Computed properties of Al5GaAs4Sb2 (P1)

This crystal was built from Ga3As2Sb (Imm2; itself made from GaAs by substitution) by replacing 83.3% of the Ga by Al in an ordered pattern.

The geometry is from PBE (GPAW, 550 eV cutoff). Values from the machine-learned potential PET-OMat-S+D3(BJ) follow a separate relaxation.

Computing times, on virtual CPUs of a shared server
Method | k-points | One run
PBE (GPAW) | 4×4×4 | 6.3 min on 4 CPUs
PET-OMat-S+D3(BJ) | n/a | under 1 s on 1 CPU
One run is the wall time to compute the 12-atom cell from scratch, at fixed geometry with those k-points, plus any analysis of its bands, orbitals and charges, which differs between methods.

The crystal is triclinic (P1). Its primitive cell in POSCAR format:
Al5GaAs4Sb2
1.0
4.1719 -0.0028 -5.8972
4.1721 0.0029 5.8974
2.086 -6.2532 2.9457
Al Ga As Sb
5 1 4 2
Direct
0.4945 0.1816 0.6494
0.9933 0.6815 0.6488
0.0117 0.9872 0.0004
0.5126 0.4883 0.0002
0.4938 0.8305 0.3514
0.9951 0.3302 0.3492
0.1262 0.0419 0.6644
0.625 0.5434 0.6629
0.1256 0.7073 0.3373
0.6239 0.206 0.3371
0.1245 0.3761 0.9985
0.6239 0.876 0.0004

Property | PBE | PET-OMat-S+D3(BJ)
Band gap (eV) | 0.88 | n/a
Formation energy (eV/atom) | −0.345 | −0.262
Volume per atom (Å³) | 25.65 | 24.76
Bulk modulus (GPa) | n/a | 65
Harmonic-mean electron mass (m_e) | 0.084 | n/a
Harmonic-mean hole mass (m_e) | 0.17 | n/a

In PBE the gap is direct in this ordered cell; the valence edge is mainly Sb p and As p; the conduction edge is mainly As s, Al s and Ga s.

At 0 K, PET-OMat-S+D3(BJ) finds no imaginary vibration at the zone centre. Its PBE energy of mixing from Ga3As2Sb and Al3As2Sb in the Imm2 structure is +3 meV/atom.